Computed properties of BaSrZrTaO6 (P42/mmc)

This crystal was derived from Ba2ZrTaO6 (Fm-3m) by replacing 50% of the Ba by Sr in an ordered pattern, then rearranging the Sr and Ba atoms into a pattern of space group P42/mmc.

How was it computed?
Structure relaxed by r2SCAN in our DFT code. Relaxed separately: the machine-learned potential SevenNet-0.

Computing times, on virtual CPUs of a shared AMD EPYC server
Method | k-points | One run
r2SCAN (our DFT code) | 5×5×4 | 53 s on 1 CPU
r2SCAN (VASP) | 5×5×4 | not given
r2SCAN+D3(BJ)-ATM (our DFT code) | 5×5×4 | 35 s on 1 CPU
HSE06 (our DFT code) | 5×5×4 | 61 s on 6 CPUs
HISS+SOC (our DFT code) | 5×5×4 | 3.5 min on 16 CPUs
SevenNet-0 | n/a | under 1 s on 1 CPU
One run is the wall time to compute the 20-atom cell from scratch, at fixed geometry with those k-points, plus any analysis of its bands, orbitals and charges, which differs between methods.

The density of states is a broadened average over interpolated bands, and can be 20% or more from the value at the Fermi level itself. The k-mesh alone can make changes of about 3% in the density of states, so its trend here is hardly resolved.

Where are the atoms?
data_BaSrZrTaO6
_symmetry_space_group_name_H-M 'P42/mmc'
_symmetry_Int_Tables_number 131
_cell_length_a 5.825
_cell_length_b 5.825
_cell_length_c 8.238
_cell_angle_alpha 90
_cell_angle_beta 90
_cell_angle_gamma 90
loop_
_atom_site_label
_atom_site_fract_x
_atom_site_fract_y
_atom_site_fract_z
O1 0.2593 0.2478 0
O2 0.5 0 0.2443
Zr1 0 0.5 0
Sr1 0.5 0.5 0.25
Ba1 0 0 0.25
Ta1 0.5 0 0

What does the calculation predict?
Property | r2SCAN | SevenNet-0
Formation energy (eV/atom) | −3.355 | −3.074
Volume per atom (Å³) | 13.98 | 14.43
Bulk modulus (GPa) | n/a | 154
Density of states within 0.4 eV of E_F (states/eV per atom) | 0.20 | n/a

It has no band gap in r2SCAN, and the states at the Fermi level are mainly Ta d and Zr d. It has none in HSE06 or HISS+SOC either.

What is known of its stability?
At 0 K, PBEsol in our DFT code finds it unstable, with imaginary vibration at the zone centre (down to 55i cm⁻¹).